Crystal record: Cd2ZnSeSTe (Cm)

This crystal was built from Cd2ZnS2Te (P3m1; itself made from CdS by substitution) by replacing 50% of the S by Se in an ordered pattern.

The geometry is from PBEsol (VASP, 450 eV cutoff) under symmetry constraints. Single-point runs followed with the hybrid HSE06 (VASP). Values from the machine-learned potential MACE-MPA-0 follow a separate relaxation.

Computing times, on virtual CPUs of a shared Intel Xeon server
Method | k-points | One run
PBEsol (VASP) | 6×6×6 | 3.2 min on 4 CPUs
r2SCAN (VASP) | 6×6×6 | 7.1 min on 6 CPUs
mBEEF (VASP) | 6×6×6 | 9.3 min on 6 CPUs
HSE06 (VASP) | 4×4×4 | 28 min on 16 CPUs
MACE-MPA-0 | n/a | under 1 s on 1 CPU
One run is the wall time to compute the 12-atom cell from scratch, at fixed geometry with those k-points, plus any analysis of its bands, orbitals and charges, which differs between methods.

Spin-orbit coupling is left out of the properties listed below, though the crystal holds Te. The formation energy's elemental references include the S8 molecule.

{"space_group": "Cm (No. 8)", "abc_angstrom": [22.222, 4.218, 7.303], "angles": [90, 109.13, 90], "sites": [["S", "2a", 0.8691, 0, 0.8682], ["Se", "2a", 0.3722, 0, 0.3726], ["S", "2a", 0.7064, 0, 0.3737], ["Se", "2a", 0.2053, 0, 0.8712], ["Zn", "2a", 0.1756, 0, 0.4968], ["Zn", "2a", 0.6764, 0, 0.0221], ["Cd", "2a", 0.9879, 0, 0.9848], ["Cd", "2a", 0.4966, 0, 0.5001], ["Cd", "2a", 0.8274, 0, 0.5003], ["Cd", "2a", 0.3306, 0, 0.9907], ["Te", "2a", 0.0514, 0, 0.3776], ["Te", "2a", 0.5511, 0, 0.8919]]}

Method | Band gap (eV) | Formation energy (eV/atom) | Volume per atom (Å³) | Bulk modulus (GPa)
PBEsol | 0.00 | −0.475 | 26.95 | n/a
HSE06 | 0.69 | n/a | n/a | n/a
MACE-MPA-0 | n/a | −0.544 | 28.78 | 41

It has no band gap in PBEsol. The force field Stillinger-Weber disagrees on the bulk modulus, giving 60 GPa.

At 0 K, MACE-MPA-0 finds no imaginary vibration in a supercell of 24 atoms.